Tetragonal Cs5HF4 from first principles

The starting structure is a calculated one from the Alexandria database (agm003659342).

How was it computed?
Structure relaxed by HSE06 in a DFT program. Also run on that structure: r2SCAN+D3(BJ)-ATM+SOC. Relaxed separately: r2SCAN and the machine-learned potential PET-MAD-S 1.6.

Computing times, on virtual CPUs of a shared AMD EPYC server
Method | k-points | One run
HSE06 | 5×5×5 | 40 s on 4 CPUs
r2SCAN | 5×5×5 | 44 s on 1 CPU
r2SCAN+D3(BJ)-ATM+SOC | 5×5×5 | 43 s on 2 CPUs
HSE12s | 3×3×3 | 39 s on 1 CPU
PET-MAD-S 1.6 | n/a | under 1 s on 1 CPU
One run is the wall time to compute the 10-atom cell from scratch, at fixed geometry with those k-points, plus any analysis of its bands, orbitals and charges, which differs between methods.

Where are the atoms?
The crystal is tetragonal (I4/m). Its primitive cell in extended XYZ format, in Å:
10
Lattice="-4.8362 4.8362 3.0597 4.8362 -4.8362 3.0597 4.8362 4.8362 -3.0597" pbc="T T T"
H 0 0 3.06
F 6.766 0.987 0
F -1.929 3.849 3.06
F 0.987 2.907 0
F 3.849 1.929 3.06
Cs 0 0 0
Cs 3.823 1.874 0
Cs 1.013 2.963 3.06
Cs 1.874 5.849 0
Cs 2.963 -1.013 3.06

What does the calculation predict?
Property | Method and value
Band gap (eV) | HSE06 gives 4.51, r2SCAN gives 3.64, r2SCAN+D3(BJ)-ATM+SOC gives 3.71
Formation energy (eV/atom) | HSE06 gives −2.196, r2SCAN gives −2.338, PET-MAD-S 1.6 gives −2.354
Volume per atom (Å³) | HSE06 gives 28.63, r2SCAN gives 27.90, PET-MAD-S 1.6 gives 27.86
Bulk modulus (GPa) | PET-MAD-S 1.6 gives 20
Shear modulus (GPa) | PET-MAD-S 1.6 gives 11
Debye temperature from elasticity (K) | PET-MAD-S 1.6 gives 172
Highest TO phonon at Γ (cm⁻¹) | PET-MAD-S 1.6 gives 537

In HSE06 the gap is indirect.

What is known of its stability?
At 0 K, PBEsol in a DFT program finds no imaginary vibration at the zone centre.